Relaxed structures from a DFT study of C on S's site in CdS (P63mc)

They can include metastable forms and reference structures, such as a clean host or a free molecule. Learned potentials proposed many of the starting structures, and made any amorphous part.

A periodic cell (CCd48S47, charge +2), relaxed in r2SCAN+rVV10:
96
Lattice="0 0 13.4722 12.4308 7.1769 0 0 14.3539 0" pbc="T T T"
Cd 7.897 9.746 0.167
Cd 10.267 19.846 0.17
C 11.101 8.799 0.74
S 4.155 9.525 2.436
S 4.115 2.394 2.455
S 2.079 5.928 2.452
S 6.215 5.969 2.483
S 0.005 9.524 2.455
S 2.007 13.107 2.458
S 6.183 13.145 2.483
S 10.296 13.11 2.452
S 8.246 16.74 2.463
S 8.158 9.609 2.615
S 10.326 20.129 2.621
Cd 10.34 8.307 2.858
Cd 10.323 15.56 3.246
Cd 4.164 4.778 3.331
Cd 2.094 8.36 3.272
Cd 4.122 11.891 3.273
Cd 6.21 15.537 3.302
Cd 6.142 8.312 3.426
Cd 0.02 11.853 3.441
Cd 8.225 12.002 3.438
Cd 8.187 19.076 3.447
Cd 12.397 12.491 3.555
Cd 2.523 15.235 3.562
S 10.439 8.395 5.494
S 4.162 4.772 5.845
S 2.087 8.373 5.81
S 4.137 11.97 5.808
S 6.221 15.533 5.835
S 10.382 15.532 5.785
S 0.027 4.774 5.948
S 6.24 8.367 5.934
S 8.308 11.941 5.939
S 0.012 11.962 5.94
S 2.08 15.552 5.956
S 8.306 19.14 5.951
Cd 10.375 6.104 6.618
Cd 8.419 9.49 6.606
Cd 2.143 6.014 6.707
Cd 6.209 5.963 6.731
Cd 0.005 9.536 6.679
Cd 12.343 9.513 6.688
Cd 4.142 9.587 6.676
Cd 6.204 13.142 6.68
Cd 10.354 13.193 6.722
Cd 8.312 16.706 6.661
Cd 4.199 16.76 6.716
Cd 2.1 13.118 6.764
S 0.008 2.396 9.236
S 2.143 6.005 9.223
S 10.383 6.093 9.195
S 8.423 9.517 9.187
S 0.014 9.566 9.211
S 4.179 9.605 9.208
S 6.225 13.152 9.212
S 10.361 13.171 9.244
S 8.334 16.73 9.193
S 4.21 16.774 9.24
S 6.235 5.987 9.252
S 2.089 13.163 9.279
Cd 0.042 4.832 9.939
Cd 6.276 8.411 9.946
Cd 8.343 19.137 9.93
Cd 2.109 8.405 10.02
Cd 8.283 11.92 9.964
Cd 6.272 15.543 10.034
Cd 2.138 15.581 9.983
Cd 12.402 19.143 9.986
Cd 4.183 4.796 10.105
Cd 4.17 11.976 10.087
Cd 10.387 15.556 10.079
Cd 10.44 8.4 10.253
S 0.063 4.973 12.489
S 6.195 8.354 12.507
S 8.326 11.931 12.536
S 2.151 15.581 12.542
S 8.222 19.077 12.493
S 12.412 19.19 12.546
S 4.167 4.788 12.632
S 2.08 8.437 12.552
S 4.148 11.998 12.617
S 6.237 15.494 12.562
S 10.369 15.579 12.612
S 10.164 8.16 12.982
Cd 0.323 2.693 13.318
Cd 6.249 5.995 13.424
Cd 2.148 6.081 13.383
Cd 0.021 9.617 13.385
Cd 4.152 9.591 13.364
Cd 6.263 13.132 13.425
Cd 2.054 13.199 13.383
Cd 10.359 13.175 13.377
Cd 4.231 16.735 13.375
Cd 8.254 16.716 13.405

A periodic cell (CCd48S47, charge -1, atomic moments summing to 0.6 μB), relaxed in r2SCAN+rVV10:
96
Lattice="0 0 13.4722 12.4308 7.1769 0 0 14.3539 0" pbc="T T T"
Cd 4.13 2.389 0.037
Cd 2.052 5.975 0.037
Cd 6.213 5.981 0.014
Cd 10.383 6.056 0.044
Cd 4.17 9.563 0.016
Cd 8.292 16.768 0.013
Cd 8.375 9.553 0.052
Cd 0.162 2.454 0.335
C 12.42 9.593 2.532
S 2.081 13.101 2.524
S 6.215 13.162 2.538
S 10.321 13.205 2.529
S 12.427 16.744 2.537
S 4.017 2.34 2.562
S 1.969 5.932 2.563
S 6.178 5.966 2.552
S 10.369 6.091 2.581
S 4.167 9.539 2.556
S 8.403 9.528 2.588
S 8.252 16.782 2.553
Cd 1.717 1.189 3.161
Cd 12.269 11.684 3.171
Cd 4.074 4.756 3.334
Cd 8.29 11.936 3.344
Cd 6.145 15.577 3.343
Cd 12.396 19.149 3.342
Cd 8.313 4.845 3.356
Cd 2.067 8.328 3.352
Cd 6.29 8.377 3.356
Cd 4.156 11.946 3.373
Cd 10.336 15.577 3.372
Cd 10.706 8.557 3.452
S 2.032 1.206 5.778
S 12.421 11.949 5.791
S 4.144 4.793 5.889
S 8.291 4.795 5.91
S 2.072 8.373 5.902
S 6.223 8.382 5.91
S 4.138 11.966 5.917
S 8.283 11.967 5.901
S 6.198 15.56 5.893
S 10.349 15.555 5.918
S 12.423 19.139 5.898
S 10.359 8.377 5.97
Cd 0.02 2.421 6.732
Cd 4.082 2.38 6.672
Cd 2.033 5.955 6.684
Cd 6.21 5.984 6.736
Cd 0.002 9.572 6.731
Cd 4.143 9.567 6.737
Cd 10.394 13.135 6.7
Cd 2.058 13.209 6.69
Cd 6.218 13.17 6.728
Cd 8.268 16.754 6.728
Cd 10.364 5.987 6.759
Cd 8.293 9.581 6.757
S 4.138 2.395 9.227
S 2.068 5.981 9.239
S 2.074 13.166 9.243
S 0.019 2.408 9.264
S 6.213 5.982 9.285
S 10.363 6.008 9.307
S 0.007 9.575 9.277
S 4.155 9.564 9.283
S 8.314 9.562 9.306
S 6.226 13.164 9.274
S 10.368 13.158 9.253
S 8.282 16.759 9.276
Cd 2.076 1.203 10.106
Cd 0.007 4.789 10.123
Cd 4.129 4.778 10.103
Cd 8.293 4.796 10.125
Cd 2.076 8.362 10.109
Cd 6.232 8.375 10.129
Cd 0.007 11.974 10.11
Cd 4.143 11.969 10.094
Cd 8.301 11.963 10.114
Cd 10.358 15.55 10.095
Cd 6.201 15.562 10.106
Cd 10.405 8.4 10.182
S 0.006 4.77 12.642
S 4.139 4.787 12.644
S 2.089 8.374 12.65
S 4.152 11.953 12.632
S 2.081 15.55 12.625
S 6.218 15.567 12.647
S 10.354 15.558 12.634
S 12.421 19.145 12.647
S 8.317 4.819 12.667
S 6.268 8.386 12.67
S 10.507 8.454 12.716
S 8.29 11.95 12.651
Cd 0.004 9.572 13.47
Cd 2.078 13.165 13.464
Cd 6.221 13.162 13.471
Cd 10.374 13.154 13.469

A periodic cell (CCd48S47, charge +1, atomic moments summing to 1.7 μB), relaxed in r2SCAN+rVV10:
96
Lattice="0 0 13.4722 12.4308 7.1769 0 0 14.3539 0" pbc="T T T"
Cd 12.427 9.565 0.067
C 0.002 2.385 2.529
S 4.091 2.41 2.514
S 2.064 5.928 2.528
S 6.244 5.994 2.523
S 10.417 6.02 2.513
S 0.007 9.547 2.522
S 4.152 9.575 2.538
S 8.351 9.594 2.528
S 10.377 13.1 2.51
S 2.039 13.201 2.532
S 6.201 13.172 2.522
S 8.294 16.746 2.524
Cd 2.021 1.238 3.331
Cd 0.002 4.73 3.329
Cd 10.428 8.406 3.328
Cd 4.185 4.8 3.38
Cd 2.079 8.352 3.365
Cd 6.246 8.388 3.366
Cd 0.006 11.927 3.38
Cd 4.13 11.977 3.37
Cd 8.266 11.989 3.378
Cd 10.364 15.519 3.351
Cd 6.194 15.57 3.352
Cd 8.326 19.154 3.352
S 2.041 1.221 5.855
S 4.149 4.784 5.907
S 2.074 8.356 5.898
S 6.226 8.38 5.9
S 10.395 8.386 5.853
S 12.427 11.922 5.852
S 0.001 11.956 5.909
S 4.133 11.968 5.902
S 8.29 11.965 5.905
S 10.362 15.531 5.884
S 6.197 15.557 5.885
S 8.304 19.146 5.886
Cd 4.132 2.392 6.733
Cd 2.063 5.965 6.723
Cd 6.228 5.984 6.724
Cd 10.367 5.987 6.732
Cd 0.001 9.556 6.722
Cd 4.143 9.569 6.73
Cd 8.304 9.568 6.721
Cd 10.367 13.148 6.73
Cd 2.066 13.174 6.723
Cd 6.211 13.164 6.72
Cd 8.287 16.743 6.703
Cd 12.428 9.569 6.798
S 8.288 16.744 9.24
S 0 2.391 9.313
S 4.123 2.381 9.273
S 2.049 5.969 9.262
S 6.219 5.985 9.259
S 10.364 6.001 9.273
S 0.005 9.567 9.257
S 4.144 9.57 9.267
S 8.309 9.556 9.261
S 10.379 13.144 9.27
S 2.075 13.182 9.262
S 6.213 13.156 9.256
Cd 2.067 1.195 10.143
Cd 0.002 4.779 10.141
Cd 4.143 4.789 10.068
Cd 2.075 8.369 10.087
Cd 6.219 8.377 10.087
Cd 10.361 8.375 10.139
Cd 0.008 11.96 10.075
Cd 4.141 11.963 10.088
Cd 8.285 11.957 10.07
Cd 6.218 15.55 10.074
Cd 10.359 15.551 10.071
Cd 8.289 19.134 10.074
S 4.154 4.794 12.608
S 2.076 8.366 12.63
S 6.217 8.379 12.63
S 0.01 11.95 12.616
S 4.138 11.961 12.631
S 8.275 11.963 12.612
S 6.216 15.55 12.617
S 10.361 15.551 12.615
S 8.289 19.137 12.617
S 2.049 1.204 12.706
S 0.006 4.758 12.704
S 10.374 8.386 12.702
Cd 4.165 2.411 13.434
Cd 10.334 13.168 13.43
Cd 8.289 16.745 13.45
Cd 10.366 20.304 13.435
Cd 2.099 5.988 13.458
Cd 6.225 5.987 13.453
Cd 0.004 9.559 13.454
Cd 4.144 9.569 13.464
Cd 8.266 9.586 13.462
Cd 2.071 13.131 13.467
Cd 6.207 13.161 13.454

A periodic cell (CCd48S47, charge +3, atomic moments summing to 0.6 μB), relaxed in r2SCAN+rVV10:
96
Lattice="0 0 13.4722 12.4308 7.1769 0 0 14.3539 0" pbc="T T T"
Cd 2.102 6.025 0.001
Cd 10.34 13.143 0.029
Cd 2.268 15.538 2.296
S 2.061 13.095 2.42
S 4.353 16.845 2.358
S 2.044 5.893 2.526
S 6.305 5.999 2.494
S 0.019 9.534 2.485
S 4.114 9.543 2.471
S 8.302 9.619 2.479
S 6.243 13.135 2.492
S 8.387 16.662 2.477
S 10.411 20.323 2.49
S 10.521 12.957 2.555
Cd 4.21 4.851 3.27
Cd 2.064 8.31 3.316
Cd 6.204 8.408 3.271
Cd 0.014 11.897 3.33
Cd 4.166 11.935 3.26
Cd 10.445 15.4 3.271
Cd 6.297 15.517 3.283
Cd 8.334 19.046 3.28
Cd 8.323 11.999 3.358
Cd 0.113 4.564 3.487
Cd 9.934 8.133 3.549
C 0.99 2.372 3.813
S 1.462 1.729 5.188
S 8.244 4.824 5.813
S 4.074 4.868 5.817
S 6.206 8.426 5.806
S 2.049 8.451 5.838
S 4.137 12.015 5.804
S 6.182 15.554 5.824
S 10.315 15.603 5.795
S 8.258 11.993 5.876
S 12.35 19.187 5.857
S 10.322 8.415 5.981
S 12.339 12.127 5.989
Cd 6.193 6.055 6.634
Cd 8.275 16.79 6.644
Cd 2.041 6.101 6.731
Cd 4.15 9.596 6.654
Cd 6.199 13.175 6.713
Cd 12.372 16.746 6.672
Cd 10.267 5.979 6.768
Cd 8.202 9.627 6.751
Cd 10.226 13.296 6.759
Cd 4.518 2.689 6.851
Cd 2.04 12.705 6.876
Cd 12.066 9.902 7.025
S 2.056 6.014 9.243
S 6.209 6.007 9.166
S 4.109 9.586 9.184
S 6.186 13.17 9.224
S 12.4 16.747 9.202
S 8.278 16.769 9.174
S 4.12 2.421 9.284
S 10.32 5.987 9.271
S 8.242 9.609 9.268
S 2.045 13.188 9.302
S 10.304 13.19 9.271
S 12.398 9.589 9.47
Cd 4.145 4.875 10.045
Cd 6.161 8.384 10.047
Cd 6.252 15.55 10.027
Cd 8.229 4.782 10.058
Cd 10.225 8.342 10.113
Cd 2.047 8.412 10.062
Cd 4.16 11.939 10.063
Cd 8.247 11.995 10.107
Cd 12.401 12.105 10.102
Cd 10.324 15.588 10.089
Cd 12.372 19.109 10.058
Cd 2.102 15.553 10.154
S 6.283 15.513 12.548
S 0.021 4.84 12.645
S 4.151 4.872 12.564
S 2.066 8.375 12.592
S 6.215 8.365 12.579
S 4.189 11.93 12.583
S 8.296 11.974 12.63
S 10.374 15.505 12.616
S 8.265 19.107 12.591
S 12.378 19.103 12.581
S 10.305 8.338 12.666
Cd 12.41 9.577 12.784
S 2.143 15.525 12.792
Cd 4.344 2.511 13.277
Cd 2.064 12.971 13.34
Cd 6.244 5.999 13.441
Cd 4.144 9.538 13.415
Cd 8.228 9.598 13.409
Cd 6.217 13.157 13.437
Cd 8.329 16.723 13.42
Cd 12.425 16.717 13.427
Cd 10.321 20.278 13.418

A periodic cell (CCd48S47, charge +2), relaxed in r2SCAN+rVV10:
96
Lattice="0 0 13.4722 12.4308 7.1769 0 0 14.3539 0" pbc="T T T"
Cd 2.076 5.989 0.046
Cd 8.27 9.6 0.023
Cd 10.323 13.152 0.011
Cd 10.362 20.334 0.057
Cd 2.148 15.551 2.328
S 2.139 13.052 2.395
S 4.317 16.77 2.372
S 6.276 5.965 2.482
S 0.054 9.538 2.491
S 4.185 9.453 2.509
S 10.466 13.018 2.541
S 6.244 13.143 2.489
S 8.423 16.781 2.5
S 1.935 5.766 2.572
S 10.493 6.215 2.579
S 8.479 9.549 2.551
Cd 4.175 4.785 3.247
Cd 6.345 15.549 3.248
Cd 8.42 4.865 3.285
Cd 2.078 8.231 3.299
Cd 6.35 8.361 3.292
Cd 0.028 11.95 3.259
Cd 4.196 11.868 3.264
Cd 8.302 11.956 3.32
Cd 10.446 15.454 3.286
Cd 10.676 8.656 3.5
Cd 12.34 11.591 3.505
C 0.613 2.067 3.669
S 1.323 1.71 5.121
S 8.219 4.807 5.817
S 4.058 4.863 5.801
S 2.017 8.425 5.829
S 6.159 8.394 5.82
S 4.125 11.981 5.81
S 6.18 15.537 5.796
S 10.292 15.579 5.817
S 12.318 19.16 5.813
S 8.211 11.99 5.851
S 10.226 8.422 5.997
S 12.293 12.063 6.001
Cd 6.178 6.026 6.663
Cd 10.252 6 6.704
Cd 1.989 6.06 6.684
Cd 4.111 9.565 6.661
Cd 8.149 9.629 6.732
Cd 6.171 13.172 6.712
Cd 10.201 13.249 6.744
Cd 12.348 16.736 6.674
Cd 8.252 16.78 6.65
Cd 4.448 2.641 6.755
Cd 2.01 12.697 6.823
Cd 12.118 9.751 6.975
S 4.102 2.418 9.212
S 2.032 6.015 9.212
S 6.185 5.998 9.199
S 10.31 5.987 9.229
S 4.091 9.566 9.195
S 6.164 13.183 9.225
S 12.392 16.746 9.21
S 8.259 16.79 9.184
S 8.208 9.614 9.259
S 2.026 13.164 9.261
S 10.267 13.198 9.266
S 12.39 9.591 9.457
Cd 4.101 4.853 10.037
Cd 6.221 15.574 10.02
Cd 8.232 4.806 10.08
Cd 10.215 8.349 10.068
Cd 2.03 8.394 10.085
Cd 6.15 8.383 10.074
Cd 4.141 11.931 10.052
Cd 8.217 11.987 10.111
Cd 12.372 12.096 10.062
Cd 2.091 15.541 10.098
Cd 10.301 15.592 10.083
Cd 12.342 19.117 10.065
S 6.303 15.534 12.544
S 0.004 4.838 12.617
S 4.139 4.856 12.564
S 2.085 8.348 12.62
S 6.256 8.371 12.606
S 10.318 8.351 12.626
S 4.199 11.903 12.569
S 8.278 11.96 12.636
S 10.373 15.519 12.61
S 8.321 19.146 12.617
S 12.369 19.107 12.59
S 2.168 15.503 12.708
Cd 0.012 2.389 12.762
Cd 2.075 12.973 13.331
Cd 4.33 16.844 13.306
Cd 6.245 5.983 13.425
Cd 0.005 9.535 13.432
Cd 6.206 13.173 13.434
Cd 8.342 16.756 13.445
Cd 4.171 9.52 13.452

A periodic cell (CCd48S47, charge +2), relaxed in r2SCAN+rVV10:
96
Lattice="0 0 13.4722 12.4308 7.1769 0 0 14.3539 0" pbc="T T T"
Cd 2.042 13.251 0.03
Cd 0.002 2.588 0.253
S 1.929 4.617 2.135
C 1.101 3.155 2.162
S 10.258 13.187 2.406
S 6.161 6.009 2.538
S 0.011 9.595 2.476
S 8.294 9.556 2.479
S 4.207 9.678 2.474
S 6.239 13.098 2.471
S 4.407 16.538 2.469
S 8.359 16.729 2.489
S 10.348 20.251 2.464
S 2.004 13.329 2.566
Cd 2.081 1.456 3.278
Cd 4.094 12.122 3.333
Cd 8.231 19.094 3.328
Cd 4.341 4.497 3.384
Cd 6.189 8.407 3.395
Cd 8.24 11.917 3.382
Cd 0.012 12.002 3.388
Cd 6.422 15.414 3.425
Cd 10.402 15.57 3.375
Cd 9.909 8.045 3.545
Cd 2.127 8.949 3.54
Cd 12.042 11.974 3.485
S 2.127 15.529 5.798
S 4.182 4.72 5.872
S 2.103 8.318 5.921
S 10.4 8.338 5.933
S 6.247 8.355 5.916
S 0.02 11.929 5.915
S 4.134 11.92 5.864
S 8.304 11.9 5.893
S 12.425 11.892 5.891
S 6.27 15.5 5.932
S 10.408 15.521 5.885
S 8.316 19.137 5.865
Cd 0.099 2.289 6.741
Cd 2.124 5.897 6.7
Cd 6.242 5.948 6.73
Cd 6.213 13.092 6.717
Cd 10.325 13.147 6.739
Cd 2.095 13.16 6.713
Cd 4.178 16.677 6.749
Cd 8.331 16.744 6.706
Cd 0.024 9.546 6.778
Cd 8.315 9.532 6.803
Cd 4.186 9.556 6.778
Cd 10.382 20.276 6.802
S 0.026 2.377 9.24
S 2.09 5.973 9.227
S 6.205 13.129 9.24
S 2.067 13.222 9.249
S 10.319 13.189 9.245
S 8.305 16.784 9.232
S 6.202 5.982 9.259
S 10.362 6.011 9.322
S 8.338 9.532 9.319
S 0.036 9.579 9.294
S 4.151 9.588 9.298
S 4.142 16.724 9.276
Cd 12.403 11.967 9.943
Cd 6.255 15.532 10.012
Cd 4.156 4.758 10.095
Cd 8.276 4.801 10.097
Cd 2.095 8.357 10.102
Cd 6.225 8.369 10.086
Cd 8.269 11.945 10.069
Cd 0.027 11.986 10.077
Cd 4.109 11.999 10.089
Cd 10.36 15.586 10.063
Cd 2.073 1.225 10.19
Cd 10.43 8.393 10.197
S 12.289 11.985 12.465
S 6.27 15.552 12.547
S 8.26 4.843 12.634
S 6.22 8.398 12.626
S 0.023 12.008 12.616
S 4.081 12.031 12.627
S 8.24 11.957 12.601
S 10.364 15.632 12.597
S 2.023 1.31 12.729
S 4.131 4.781 12.655
S 2.097 8.359 12.665
S 10.492 8.461 12.753
Cd 1.951 5.924 13.158
Cd 10.283 13.233 13.296
Cd 10.364 6.013 13.379
Cd 0.023 9.616 13.384
Cd 4.166 9.637 13.388
Cd 8.316 9.566 13.387
Cd 6.189 13.186 13.406
Cd 4.223 16.707 13.422
Cd 8.277 16.796 13.424
Cd 6.186 6.022 13.465

A periodic cell (CCd48S47, charge +3, atomic moments summing to 0.6 μB), relaxed in r2SCAN+rVV10:
96
Lattice="0 0 13.4722 12.4308 7.1769 0 0 14.3539 0" pbc="T T T"
Cd 7.745 9.867 0.159
Cd 10.313 19.702 0.164
C 10.942 8.717 0.64
S 4.157 9.549 2.427
S 8.271 16.767 2.439
S 4.141 2.435 2.454
S 2.099 5.96 2.456
S 6.221 5.994 2.502
S 0.018 9.535 2.46
S 2.024 13.121 2.472
S 10.304 13.147 2.469
S 6.179 13.187 2.476
S 8.159 9.671 2.588
S 10.373 20.162 2.592
Cd 10.176 8.261 2.985
Cd 2.111 8.383 3.309
Cd 4.142 11.908 3.28
Cd 6.236 15.58 3.303
Cd 10.332 15.592 3.267
Cd 8.204 4.738 3.417
Cd 4.165 4.805 3.363
Cd 6.134 8.344 3.416
Cd 8.224 12.077 3.443
Cd 0.06 11.848 3.453
Cd 2.576 15.253 3.548
Cd 12.42 12.543 3.554
S 10.414 8.403 5.567
S 2.073 8.37 5.834
S 4.13 11.974 5.81
S 6.202 15.557 5.831
S 10.361 15.551 5.8
S 0.002 4.803 5.944
S 4.135 4.782 5.87
S 8.278 4.789 5.918
S 6.215 8.378 5.917
S 0.014 11.963 5.943
S 8.29 11.981 5.934
S 2.088 15.552 5.937
Cd 10.356 6.056 6.586
Cd 8.357 9.539 6.576
Cd 12.39 9.55 6.646
Cd 4.186 2.419 6.734
Cd 2.115 6.012 6.738
Cd 6.193 5.976 6.703
Cd 4.126 9.599 6.683
Cd 6.181 13.171 6.672
Cd 10.338 13.214 6.735
Cd 8.29 16.72 6.665
Cd 12.421 16.716 6.684
Cd 2.101 13.13 6.753
S 0.046 2.422 9.219
S 2.101 5.992 9.249
S 6.213 5.986 9.229
S 10.362 5.997 9.166
S 4.146 9.601 9.209
S 8.309 9.581 9.157
S 6.188 13.169 9.199
S 8.309 16.736 9.195
S 12.426 16.727 9.209
S 4.168 2.421 9.251
S 2.08 13.162 9.27
S 10.352 13.177 9.256
Cd 10.386 8.392 9.76
Cd 0.008 4.843 10.001
Cd 2.085 8.399 10.016
Cd 6.218 8.388 9.954
Cd 8.253 11.98 9.97
Cd 2.128 15.551 10.018
Cd 6.243 15.553 10.01
Cd 8.286 19.127 9.958
Cd 12.423 19.117 9.968
Cd 4.163 4.802 10.085
Cd 4.156 11.969 10.076
Cd 10.361 15.567 10.072
S 8.21 4.757 12.513
S 6.179 8.34 12.512
S 2.054 8.389 12.544
S 0.012 11.974 12.527
S 8.289 11.998 12.528
S 6.196 15.529 12.538
S 4.143 4.796 12.614
S 4.158 11.96 12.605
S 12.42 12.078 12.572
S 2.13 15.524 12.588
S 10.349 15.597 12.603
S 10.071 8.165 12.882
Cd 0.3 2.607 13.283
Cd 2.108 6.041 13.389
Cd 0.023 9.579 13.395
Cd 4.109 9.551 13.359
Cd 2.079 13.121 13.412
Cd 6.213 13.187 13.42
Cd 10.313 13.22 13.41
Cd 8.222 16.721 13.38
Cd 4.201 16.762 13.384
Cd 6.208 5.989 13.454

A periodic cell (CCd24S23, charge +3, net moment 1 μB), relaxed in HSE06:
48
Lattice="8.2872 0 -6.7361 -4.1436 7.1769 -6.7361 4.1436 7.1769 6.7361" pbc="T T T"
Cd 4.194 4.79 -10.073
Cd 1.671 8.117 -10.013
C 5.073 9.544 -9.81
S 5.494 8.811 -8.473
S 4.094 4.822 -7.565
S 2.086 8.345 -7.594
Cd 2.013 5.986 -6.671
Cd 6.2 5.44 -6.525
Cd 3.809 9.841 -6.543
Cd -1.914 8.34 -4.57
S -2.092 5.881 -4.395
S 0.192 9.62 -4.332
S 4.14 2.462 -4.188
S 2.125 5.975 -4.178
S 4.213 9.474 -4.158
S 6.258 13.094 -4.208
S 6.384 5.823 -4.113
S 8.278 9.551 -4.141
Cd 0.007 4.84 -3.51
Cd 2.113 1.21 -3.349
Cd 4.193 4.847 -3.301
Cd 6.271 8.248 -3.332
Cd 2.105 8.334 -3.323
Cd 10.288 8.262 -3.331
Cd 4.217 11.853 -3.334
Cd 8.419 4.555 -3.23
S 0.01 4.885 -0.933
S -0.121 11.92 -0.928
Cd -0.018 2.437 -0.783
S 4.153 4.905 -0.8
S 2.084 8.358 -0.798
S 6.18 8.419 -0.814
S 10.303 8.385 -0.781
S 4.166 11.906 -0.815
S 8.2 4.916 -0.738
S 2.113 1.202 -0.646
Cd 2.017 12.998 -0.217
Cd 4.285 2.538 -0.124
Cd 10.337 5.986 0.02
Cd 8.217 9.598 -0.007
Cd 2.061 5.986 0.066
Cd 6.166 6.114 0.142
Cd 4.143 9.552 0.113
Cd 0.388 9.806 0.191
S 2.047 5.896 2.565
S 6.304 5.992 2.658
S 4.12 9.523 2.68
Cd 4.181 4.792 3.268

A periodic cell (CCd24S23, charge +2), relaxed in HSE06:
48
Lattice="8.2872 0 -6.7361 -4.1436 7.1769 -6.7361 4.1436 7.1769 6.7361" pbc="T T T"
Cd 4.205 4.711 -10.029
S 2.154 8.374 -7.985
S 4.219 4.807 -7.521
S 6.303 8.435 -7.542
Cd 2.104 6.084 -6.898
Cd 4.091 9.46 -6.854
Cd -2.07 6.011 -6.698
Cd 6.283 6.02 -6.743
Cd 3.739 2.593 -6.53
Cd 6.146 12.664 -6.498
C 6.955 1.629 -5.994
S 2.117 6.079 -4.332
S 0.097 9.618 -4.322
S 4.156 9.592 -4.32
S -2.066 5.965 -4.166
S 6.19 6.029 -4.222
S 4.044 2.479 -4.096
S 8.376 9.492 -4.076
S 6.21 12.957 -4.065
Cd 6.2 1.135 -3.891
Cd 0.116 4.844 -3.466
Cd 2.152 8.411 -3.382
Cd 6.175 8.447 -3.392
Cd 2.083 1.165 -3.264
Cd 4.102 4.885 -3.324
Cd 0.053 11.921 -3.29
Cd 4.076 11.889 -3.256
Cd 8.304 5.404 -3.2
Cd -1.491 8.14 -3.195
Cd 10.476 8.429 -3.159
S 0.135 5.024 -0.904
S 2.112 8.442 -0.855
S 8.202 4.73 -0.846
S 4.176 4.835 -0.81
S 6.155 8.362 -0.842
S 0.019 11.945 -0.768
S 2.175 1.231 -0.748
S 4.145 11.968 -0.744
S 10.167 8.139 -0.476
Cd 4.343 2.397 -0.177
Cd 0.309 2.728 -0.127
Cd 6.212 6.011 0.098
Cd 2.204 6.114 0.064
Cd 0.105 9.572 0.133
Cd 4.129 9.588 0.098
S 6.229 5.988 2.609
S 2.177 6.051 2.613
S 4.183 9.59 2.648

A periodic cell (CCd24S23, charge +1, net moment 3 μB), relaxed in HSE06:
48
Lattice="8.2872 0 -6.7361 -4.1436 7.1769 -6.7361 4.1436 7.1769 6.7361" pbc="T T T"
S 4.123 4.775 -7.577
S 2.094 8.373 -7.612
S 6.184 8.389 -7.613
Cd 6.182 5.988 -6.783
Cd 6.216 13.123 -6.778
Cd 2.061 5.978 -6.741
Cd 4.134 9.563 -6.701
Cd 8.279 9.552 -6.741
S 4.178 2.405 -4.196
C 8.286 2.384 -4.222
S -2.093 5.992 -4.193
S 2.05 5.997 -4.202
S 6.216 5.953 -4.238
S 8.291 9.541 -4.202
S -0.028 9.589 -4.234
S 4.144 9.573 -4.186
S 6.245 13.177 -4.234
Cd 2.083 1.205 -3.354
Cd 6.213 1.181 -3.392
Cd -0.002 4.782 -3.353
Cd 4.124 4.809 -3.377
Cd 8.284 4.822 -3.389
Cd -2.046 8.369 -3.39
Cd 2.053 8.387 -3.366
Cd 6.216 8.354 -3.367
Cd 8.279 11.928 -3.373
Cd 0.047 11.97 -3.369
Cd 4.168 11.974 -3.363
S 8.281 4.751 -0.876
S 2.071 1.19 -0.79
S -0.005 4.775 -0.788
S 4.146 4.794 -0.845
S 2.064 8.372 -0.834
S 6.205 8.361 -0.835
S 10.352 8.37 -0.795
S 0.006 11.939 -0.839
S 4.142 11.955 -0.831
Cd -0.006 2.382 -0.044
Cd 4.166 2.405 -0.043
Cd 2.086 5.989 -0.007
Cd 6.219 5.975 -0.008
Cd 4.138 9.562 0.003
Cd 8.257 9.569 -0.001
Cd 2.071 13.128 0.003
S 2.085 5.944 2.535
S 6.247 5.997 2.531
S 4.146 9.566 2.551
Cd 2.079 8.358 3.378

A periodic cell (CCd24S23, net moment 2 μB), relaxed in HSE06:
48
Lattice="8.2872 0 -6.7361 -4.1436 7.1769 -6.7361 4.1436 7.1769 6.7361" pbc="T T T"
Cd 6.04 8.434 -10.359
S 6.177 8.374 -7.73
S 4.135 4.776 -7.596
S 2.125 8.391 -7.594
Cd 2.077 5.986 -6.755
Cd 6.21 6.002 -6.796
Cd 8.238 9.537 -6.792
Cd 4.168 2.392 -6.737
Cd 4.189 9.572 -6.699
Cd 8.39 2.281 -6.507
S 4.182 2.431 -4.192
C 8.308 2.44 -4.191
S -2.055 5.964 -4.199
S 2.022 5.996 -4.206
S 6.207 5.998 -4.241
S -0.037 9.575 -4.235
S 4.15 9.601 -4.173
S 8.291 9.557 -4.232
S 6.263 13.293 -4.206
Cd 2.103 1.2 -3.366
Cd 6.362 1.399 -3.393
Cd 8.135 4.543 -3.401
Cd 4.121 4.847 -3.396
Cd 2.043 8.393 -3.37
Cd 6.229 8.373 -3.356
Cd 4.192 12.029 -3.393
Cd 8.275 11.959 -3.408
Cd -0.002 4.739 -3.299
Cd 10.353 8.327 -3.347
S 4.169 11.938 -0.854
S 2.118 1.154 -0.82
S 4.127 4.802 -0.848
S 8.276 4.774 -0.846
S 2.056 8.343 -0.827
S 6.233 8.37 -0.821
S 10.426 8.398 -0.782
S -0.007 11.951 -0.836
S -0.005 4.683 -0.743
Cd 4.186 2.402 -0.039
Cd 2.044 5.958 0.048
Cd 6.209 5.968 -0.005
Cd 10.345 5.98 -0.021
Cd 4.137 9.549 -0.005
Cd 2.094 13.098 -0.003
S 6.209 5.982 2.537
S 4.145 9.534 2.542
S 1.967 5.903 2.59
Cd 4.115 4.79 3.352
